Relaxed structures: BP

The crystal structure of BP was changed from P63/mmc to P-6m2, Fmm2 or zinc blende. The composition was held, and the atoms and the lattice relaxed within each structure's symmetry.

BP (P-6m2), relaxed in rVV10 (Quantum ESPRESSO):
{"group": "P-6m2", "cell": {"a": 3.224, "c": 7.404}, "sites": [["B", "1a", 0, 0, 0], ["B", "1d", "1/3", "2/3", 0.5], ["P", "1c", "1/3", "2/3", 0], ["P", "1f", "2/3", "1/3", 0.5]]}

BP (Fmm2), relaxed in rVV10 (Quantum ESPRESSO):
{"group": "Fmm2", "cell": {"a": 3.227, "b": 7.551, "c": 5.578}, "sites": [["B", "4a", 0, 0, 0.9999], ["P", "4a", 0, 0, 0.3334]]}

BP (F-43m), relaxed in rVV10 (Quantum ESPRESSO):
{"group": "F-43m", "cell": {"a": 4.573}, "sites": [["B", "4a", 0, 0, 0], ["P", "4d", 0.25, 0.25, 0.75]]}
